Relaxed structures: Ga6P3Sb2As

Films of Ga6P3Sb2As with (100) faces were cut to different thicknesses. Each has the bulk's composition, and bare surfaces. Indices refer to the conventional cell of the ordered crystal (C2). On the tetragonal axes of the simpler crystal in which As and Sb aren't told apart, (100) is of the type {112}. The in-plane lattice was held at the bulk's, and all atoms relaxed.

Ga6P3Sb2As (C2), relaxed in r2SCAN:
{"group": "C2", "cell": {"a": 12.794, "b": 5.701, "c": 8.094, "beta": 108.62}, "sites": [["As", "2a", 0, 0.1654, 0], ["Ga", "4c", 0.0088, 0.9269, 0.7523], ["Ga", "4c", 0.1568, 0.4213, 0.5939], ["Ga", "4c", 0.1679, 0.4021, 0.0716], ["P", "2b", 0, 0.1679, 0.5], ["P", "4c", 0.1665, 0.6661, 0.8386], ["Sb", "4c", 0.166, 0.667, 0.3302]]}

The (100) surface of Ga6P3Sb2As (C2), 6.1 Å film, relaxed in r2SCAN:
12
Lattice="5.7012 0 0 0 8.094 0 0 0 17.1251" pbc="T T F"
Sb 5.7 2.071 6.041
P 5.695 6.057 6.593
Ga 1.281 4.156 6.977
Ga 1.196 8.015 6.951
Ga 4.461 2.107 8.463
As 3.046 0.029 8.563
P 3.046 4.076 8.563
Ga 4.461 6.044 8.662
Ga 1.281 3.995 10.148
Ga 1.196 0.137 10.174
P 5.695 2.094 10.532
Sb 5.7 6.08 11.084

The (100) surface of Ga6P3Sb2As (C2), 6.1 Å film, relaxed in PBE:
12
Lattice="5.7651 0 0 0 8.1908 0 0 0 17.1251" pbc="T T F"
Sb 0.001 2.097 6.004
P 5.749 6.125 6.567
Ga 1.203 8.105 6.934
Ga 1.295 4.208 6.961
Ga 4.522 2.137 8.456
As 3.084 0.029 8.563
P 3.083 4.124 8.563
Ga 4.522 6.111 8.669
Ga 1.203 0.144 10.191
Ga 1.295 4.041 10.164
P 5.749 2.124 10.558
Sb 0.001 6.152 11.121

The (100) surface of Ga6P3Sb2As (C2), 12.3 Å film, relaxed in r2SCAN:
24
Lattice="5.7012 0 0 0 8.094 0 0 0 23.2583" pbc="T T F"
Sb 5.581 2.076 6.161
P 5.696 6.053 6.549
Ga 1.188 4.128 7.096
Ga 1.071 8.045 7.087
Ga 4.274 6.062 8.459
As 2.945 0.05 8.621
Ga 4.377 2.072 8.552
P 2.965 4.041 8.611
Ga 1.482 3.95 10.504
P 0.098 2.004 10.552
Sb 0.064 6.135 10.602
Ga 1.615 0.137 10.698
Ga 4.466 1.966 12.561
P 2.949 0.098 12.706
Sb 2.915 4.061 12.656
Ga 4.333 6.246 12.754
As 0.094 2.053 14.637
P 0.114 6.155 14.648
Ga 1.526 0.03 14.706
Ga 1.423 4.134 14.799
Ga 3.921 2.152 16.171
Ga 4.039 6.069 16.163
P 2.846 4.143 16.709
Sb 2.73 0.026 17.097

The (100) surface of Ga6P3Sb2As (C2), 12.3 Å film, relaxed in PBE:
24
Lattice="5.7651 0 0 0 8.1908 0 0 0 23.2583" pbc="T T F"
Sb 5.642 2.102 6.094
P 5.756 6.118 6.482
Ga 1.074 8.135 7.036
Ga 1.202 4.175 7.05
Ga 4.325 6.128 8.417
Ga 4.432 2.096 8.514
As 2.978 0.047 8.588
P 3.001 4.086 8.58
P 0.101 2.027 10.539
Ga 1.5 3.994 10.493
Sb 0.065 6.206 10.586
Ga 1.632 0.137 10.691
Ga 4.515 1.99 12.568
P 2.984 0.101 12.719
Sb 2.948 4.112 12.672
Ga 4.382 6.324 12.766
Ga 1.549 0.031 14.744
As 0.096 2.081 14.671
P 0.118 6.232 14.678
Ga 1.442 4.19 14.841
Ga 3.957 2.183 16.222
Ga 4.085 6.144 16.208
P 2.873 4.201 16.776
Sb 2.759 0.026 17.165

The (100) surface of Ga6P3Sb2As (C2), 18.4 Å film, relaxed in r2SCAN:
36
Lattice="5.7012 0 0 0 8.094 0 0 0 29.3916" pbc="T T F"
Sb 5.546 2.084 6.204
P 5.667 6.047 6.58
Ga 1.163 4.127 7.137
Ga 1.036 8.043 7.108
Ga 4.246 6.059 8.494
As 2.922 0.052 8.625
Ga 4.351 2.078 8.601
P 2.931 4.041 8.664
P 0.063 2.001 10.611
Ga 1.437 3.953 10.552
Sb 0.035 6.144 10.634
Ga 1.591 0.138 10.69
Ga 4.417 1.966 12.631
P 2.919 0.084 12.693
Sb 2.91 4.073 12.682
Ga 4.323 6.242 12.799
Ga 1.422 0.039 14.593
As 0.052 2.074 14.696
P 0.059 6.121 14.696
Ga 1.422 4.109 14.798
Ga 4.323 5.999 16.593
Sb 2.91 0.075 16.71
P 2.919 4.064 16.698
Ga 4.417 2.181 16.76
Ga 1.591 4.009 18.701
Ga 1.437 0.194 18.84
P 0.063 2.146 18.78
Sb 0.035 6.097 18.758
P 2.931 0.106 20.728
Ga 4.351 2.069 20.791
As 2.922 4.095 20.767
Ga 4.246 6.182 20.898
Ga 1.163 0.02 22.255
Ga 1.036 4.198 22.284
P 5.667 6.195 22.812
Sb 5.546 2.064 23.188

The (100) surface of Ga6P3Sb2As (C2), 18.4 Å film, relaxed in PBE:
36
Lattice="5.7651 0 0 0 8.1908 0 0 0 29.3916" pbc="T T F"
Sb 5.606 2.109 6.101
P 5.726 6.111 6.478
Ga 1.039 8.133 7.021
Ga 1.177 4.174 7.055
Ga 4.297 6.125 8.417
Ga 4.406 2.103 8.528
As 2.956 0.049 8.554
P 2.967 4.086 8.597
Ga 1.451 3.997 10.502
Ga 1.609 0.138 10.645
P 0.065 2.022 10.563
Sb 0.035 6.216 10.584
Ga 4.464 1.988 12.603
P 2.953 0.083 12.67
Sb 2.943 4.123 12.657
Ga 4.373 6.318 12.776
Ga 1.439 0.037 14.593
As 0.051 2.098 14.696
P 0.06 6.194 14.696
Ga 1.439 4.159 14.799
Ga 4.373 6.069 16.615
Sb 2.943 0.073 16.735
P 2.953 4.114 16.721
Ga 4.464 2.208 16.788
Ga 1.609 4.059 18.747
P 0.065 2.174 18.828
Sb 0.035 6.172 18.808
Ga 1.451 0.2 18.889
P 2.967 0.111 20.794
As 2.956 4.148 20.838
Ga 4.406 2.094 20.864
Ga 4.297 6.262 20.975
Ga 1.177 0.023 22.336
Ga 1.039 4.254 22.371
P 5.726 6.277 22.914
Sb 5.606 2.088 23.291
